Relaxed structures: LiNbO3

In LiNbO3, a fraction x of the Nb atoms was replaced by Ta. Every composition used one cell of 10 atoms with 2 of these sites, and the atoms and the lattice relaxed.

Li2TaNbO6 (R3), relaxed in PBEsol (VASP):
{"group": "R3", "cell": {"a": 5.138, "c": 13.794}, "sites": [["Li", "3a", 0, 0, 0.2819], ["Li", "3a", 0, 0, 0.7786], ["Nb", "3a", 0, 0, 0.4975], ["O", "9b", 0.0473, 0.3447, 0.0647], ["O", "9b", 0.0479, 0.7044, 0.5648], ["Ta", "3a", 0, 0, 0.9969]]}
